Tetragonal Ti4WNi3 from first principles

Ti4WNi3 was derived from Ti4WCo3 (P4/mmm) by replacing Co by Ni.

The geometry is from r2SCAN (our DFT code, 500 eV cutoff) under symmetry constraints. Single-point runs followed with all-electron LDA+SOC (FLEUR). Values from the hybrid HSE06 (our DFT code) and PBEsol (our DFT code) follow a separate relaxation.

Computing times, on virtual CPUs of a shared AMD EPYC server
Method | k-points | One run
r2SCAN (our DFT code) | 12×12×3 | 53 s on 1 CPU
PBEsol (our DFT code) | 12×12×3 | 41 s on 1 CPU
LDA+SOC (FLEUR) | 12×12×3 | not given
r2SCAN+rVV10 (our DFT code) | 12×12×3 | 32 s on 1 CPU
HSE06 (our DFT code) | 10×10×3 | 39 s on 6 CPUs
One run is the wall time to compute the 8-atom cell from scratch, at fixed geometry with those k-points, plus any analysis of its bands, orbitals and charges, which differs between methods.

A machine-learned potential finds that this structure, once disturbed, distorts and gains at least 7 meV per atom. The properties listed below are for a state with no moment on Ni. HSE06 tends to make a metal's bands too wide and its moments too large, so a GGA is often nearer to measurement. The density of states is a broadened average over interpolated bands, and can be 20% or more from the value at the Fermi level itself.

Tetragonal, P4/mmm (No. 123), with a = 3.113 Å, c = 11.581 Å
Ti 2g (0, 0, 0.1318), 2g (0, 0, 0.3799)
Ni 1d (1/2, 1/2, 1/2), 2h (1/2, 1/2, 0.2653)
W 1c (1/2, 1/2, 0)

At 0 K, r2SCAN finds no imaginary vibration at the zone centre, though the machine-learned potential SevenNet-l3i5 finds it unstable, with imaginary vibration in a supercell of 32 atoms (down to 88i cm⁻¹).

Property | Method and value
Formation energy (eV/atom) | r2SCAN gives −0.251, HSE06 gives −0.199, PBEsol gives −0.280
Volume per atom (Å³) | r2SCAN gives 14.02, HSE06 gives 14.01, PBEsol gives 13.75
Bulk modulus (GPa) | PBEsol gives 178
Density of states at E_F (states/eV per atom) | r2SCAN gives 1.18, HSE06 gives 0.78, PBEsol gives 1.23, LDA+SOC gives 1.28
Shear modulus (GPa) | PBEsol gives 53
Debye temperature from elasticity (K) | PBEsol gives 354

It has no band gap in r2SCAN, and the states at the Fermi level are mainly Ti d and Ni d. It has none in HSE06 either. The machine-learned potential SevenNet-l3i5 disagrees on the shear modulus, giving 26 GPa.